Crystal record: Ta2Nb2Ir5 (Immm)

Ta2Nb2Ir5 was derived from Ta4Ir5 (I4/mmm) by replacing 50% of the Ta by Nb in an ordered pattern.

Our DFT code relaxed the cell in r2SCAN, with our DFT code's soft PAW datasets, plane waves to 500 eV, Gaussian smearing of 0.1 eV. A copy was also relaxed with the hybrid HSE06 (our DFT code), PBEsol (our DFT code) and the machine-learned potential MACE-MPA-0.

Computing times, on virtual CPUs of a shared AMD EPYC server
Method | k-points | One run
r2SCAN (our DFT code) | 9×9×9 | 2.2 min on 1 CPU
r2SCAN (VASP) | 9×9×9 | not given
PBEsol (our DFT code) | 9×9×9 | 1.7 min on 1 CPU
TM (VASP) | 9×9×9 | not given
r2SCAN+SOC (our DFT code) | 9×9×9 | 2.5 min on 4 CPUs
HSE06 (our DFT code) | 9×9×9 | 60 s on 16 CPUs
MACE-MPA-0 | n/a | under 1 s on 1 CPU
PBEsol+DMFT (w2dynamics) | 10×10×10 | not given
One run is the wall time to compute the 9-atom cell from scratch, at fixed geometry with those k-points, plus any analysis of its bands, orbitals and charges, which differs between methods. DMFT's k-points and times are for primitive cells, which can have fewer atoms, and one run covers its bands and all the iterations of its loop.

HSE06 tends to make a metal's bands too wide and its moments too large, so a GGA is often nearer to measurement. The density of states is a broadened average over interpolated bands, and can be 20% or more from the value at the Fermi level itself.

The crystal is orthorhombic, Immm (No. 71), with a = 3.923 Å, b = 8.359 Å, c = 8.688 Å. Its sites are Ta 4g (0, 0.321, 0); Nb 4i (0, 0, 0.307); Ir 2a (0, 0, 0), 8l (0, 0.329, 0.342).

Formation energy (eV/atom): r2SCAN gives −0.598, HSE06 gives −0.704, PBEsol gives −0.533, MACE-MPA-0 gives −0.527
Volume per atom (Å³): r2SCAN gives 15.83, HSE06 gives 15.67, PBEsol gives 15.57, MACE-MPA-0 gives 15.88
Bulk modulus (GPa): MACE-MPA-0 gives 270
Density of states within 0.4 eV of E_F (states/eV per atom): r2SCAN gives 0.55, HSE06 gives 0.36, PBEsol gives 0.64

It has no band gap in r2SCAN, and the states at the Fermi level are mainly Ir d, Nb d and Ta d. It has none in HSE06 either. Dynamical mean-field theory (PBEsol+DMFT in w2dynamics; U = 3 eV and J = 0.48 eV on Nb d) describes the paramagnet at 600 K. Such results depend on U and J. The paramagnet is a Fermi liquid. It has a mass enhancement of 1.0 and no large unscreened d moment.

At 0 K, MACE-MPA-0 finds no imaginary vibration in a supercell of 72 atoms. Its r2SCAN energy of mixing from Ta4Ir5 and Nb4Ir5 in the I4/mmm structure is −3 meV/atom.